Tetragonal Na2TlPO4 from first principles

The starting structure is a calculated one, made by putting other elements into a structure from the Materials Project or the Crystallography Open Database and relaxing it with the learned potential PET-OMat.

Method
HSE06: hybrid DFT (our DFT code), gave the structure
r2SCAN: meta-GGA DFT (our DFT code), relaxed for itself
RPA@r2SCAN: random-phase approximation (VASP), at the HSE06 geometry

Computing times, on virtual CPUs of a shared AMD EPYC server
Method | k-points | One run
HSE06 (our DFT code) | 6×6×6 | 67 s on 2 CPUs
HSE06 (VASP) | 3×3×3 | not given
r2SCAN (our DFT code) | 6×6×6 | 32 s on 1 CPU
mBJ (VASP) | 6×6×6 | not given
HSEsol (our DFT code) | 3×3×3 | 29 s on 1 CPU
RPA@r2SCAN (VASP) | n/a | not given
HSE06+BSE (VASP) | 6×6×6 | not given
One run is the wall time to compute the 8-atom cell from scratch, at fixed geometry with those k-points, plus any analysis of its bands, orbitals and charges, which differs between methods. Semilocal runs correct the energies, forces and stresses of HSE06 (VASP) and HSEsol (our DFT code) for a coarse k-mesh, and a single run's time leaves them out. The time of a method with +BSE in its name includes its semilocal bands and screening, but not the run whose gap it borrows. The RPA's time for a cell covers about twenty starts of its program, on the primitive cell and several k-meshes, which count as one run.

Spin-orbit coupling is left out of the properties listed below, though the crystal holds Tl. The formation energy's elemental references include orthorhombic P. The RPA's numerical error is about 5 meV per atom in a crystal with a clear gap and 15 in one without, or at times three times that, so it doesn't resolve smaller differences.

Structure
Tetragonal, I-42m (No. 121), with a = 5.620 Å, c = 7.487 Å
O 8i (0.159, 0.159, 0.381)
Na 4d (0, 1/2, 1/4)
P 2b (0, 0, 1/2)
Tl 2a (0, 0, 0)

P has 4 O at 1.55 Å.

Properties
Property | HSE06 | r2SCAN | RPA@r2SCAN
Band gap (eV) | 4.75 | 4.00 | n/a
Formation energy (eV/atom) | −1.999 | −2.109 | −2.132
Volume per atom (Å³) | 14.78 | 14.47 | n/a
Harmonic-mean electron mass (m_e) | n/a | 0.671 | n/a

In HSE06 the gap is direct. HLE16 in the program VASP disagrees on the harmonic-mean electron mass, giving 0.873 m_e. Excitons were added by the Bethe-Salpeter equation (HSE06+BSE, in VASP), on r2SCAN bands moved rigidly to the gap of HSE06. In tests, such excitons' binding energies lay 10 to 90% above those of published calculations. The ions are held still. In a polar crystal their screening weakens the real binding, at times severalfold if it is well under 1 eV. The equation's k-mesh and limited bands can put its refractive index 5% off, or 10% near the absorption edge. HSE06's gap is often 1 to 3 eV too narrow in a wide-gap crystal, and about 1 eV in a thin film, which puts the excitons too low by as much, and an index up to 15% too high. In HSE06+BSE, the lowest direct exciton's binding energy is 0.85 eV, the lowest bright exciton's energy is 3.89 eV and the mean refractive index at 589 nm is 2.00. The binding energy counts from the smallest direct gap, and that exciton is bright. The cohesive energies that follow leave out zero-point motion and spin-orbit coupling. Auxiliary-field quantum Monte Carlo (AFQMC, in our DFT code with VASP) gives a cohesive energy of 4.50 ± 0.09 eV/atom at the HSE06 geometry, while PBEsol gives 4.72, r2SCAN gives 4.44, Hartree-Fock gives 2.74 and the RPA on Hartree-Fock's orbitals gives 4.15.

Stability
At 0 K, HSE06 finds no imaginary vibration at the zone centre, though PBEsol in our DFT code finds a vibration that is very soft or unstable.